Relaxed structures: Sr2HfTiO6

One point defect at a time was put into Sr2HfTiO6: Hf-on-Ti antisite; Hf vacancy. The perfect cell has 40 atoms. Its lattice was held, and the atoms relaxed.

A neutral Hf-on-Ti antisite in Sr2HfTiO6 (I4/m), 40-atom cell, relaxed in PBEsol (GPAW):
{"group": "I4/m", "cell": {"a": 7.934, "c": 16.135}, "sites": [["Hf", "2b", 0, 0, 0.5], ["Hf", "4c", 0, 0.5, 0], ["Hf", "4e", 0, 0, 0.2486], ["O", "4e", 0, 0, 0.1209], ["O", "4e", 0, 0, 0.3738], ["O", "8g", 0, 0.5, 0.1284], ["O", "8h", 0.0519, 0.7571, 0], ["O", "8h", 0.0611, 0.7496, 0.5], ["O", "16i", 0.0421, 0.257, 0.2486], ["Sr", "16i", 0.2466, 0.7527, 0.1267], ["Ti", "2a", 0, 0, 0], ["Ti", "4d", 0, 0.5, 0.25]]}

A neutral Hf vacancy in Sr2HfTiO6 (I4/m), 40-atom cell, spin-polarized, relaxed in PBEsol (GPAW):
{"group": "I4/m", "cell": {"a": 7.934, "c": 16.135}, "sites": [["Hf", "2b", 0, 0, 0.5], ["Hf", "4d", 0, 0.5, 0.25], ["O", "4e", 0, 0, 0.1352], ["O", "4e", 0, 0, 0.3733], ["O", "8g", 0, 0.5, 0.1223], ["O", "8h", 0.025, 0.2634, 0], ["O", "8h", 0.0312, 0.2567, 0.5], ["O", "16i", 0.0481, 0.7562, 0.2508], ["Sr", "16i", 0.2328, 0.7642, 0.1187], ["Ti", "4c", 0, 0.5, 0], ["Ti", "4e", 0, 0, 0.2538]]}
